Relaxed structures: ZrSnO4

The crystal structure of ZrSnO4 was changed from I-4m2 to Cmmm or C2/c. The composition was held, and the atoms and the lattice relaxed within each structure's symmetry.

ZrSnO4 (I-4m2), relaxed in r2SCAN (VASP):
{"group": "I-4m2", "cell": {"a": 3.974, "c": 10.733}, "sites": [["O", "4e", 0, 0, 0.2025], ["O", "4f", 0, 0.5, 0.054], ["Sn", "2c", 0, 0.5, 0.25], ["Zr", "2a", 0, 0, 0]]}

ZrSnO4 (Cmmm), relaxed in r2SCAN (VASP):
{"group": "Cmmm", "cell": {"a": 6.804, "b": 6.872, "c": 3.223}, "sites": [["O", "4h", 0.1964, 0, 0.5], ["O", "4i", 0, 0.3073, 0], ["Sn", "2c", 0, 0.5, 0.5], ["Zr", "2a", 0, 0, 0]]}

ZrSnO4 (C2/c), relaxed in r2SCAN (VASP):
{"group": "C2/c", "cell": {"a": 6.858, "b": 10.613, "c": 5.069, "beta": 131.56}, "sites": [["O", "8f", 0.1788, 0.2848, 0.1604], ["O", "8f", 0.2429, 0.0308, 0.2439], ["Sn", "4e", 0, 0.4018, 0.25], ["Zr", "4e", 0, 0.1365, 0.75]]}

ZrSnO4 (C2/c), relaxed in PBEsol (VASP):
{"group": "C2/c", "cell": {"a": 6.853, "b": 10.557, "c": 5.065, "beta": 131.64}, "sites": [["O", "8f", 0.18, 0.2834, 0.1602], ["O", "8f", 0.2402, 0.0296, 0.2452], ["Sn", "4e", 0, 0.4005, 0.25], ["Zr", "4e", 0, 0.1357, 0.75]]}
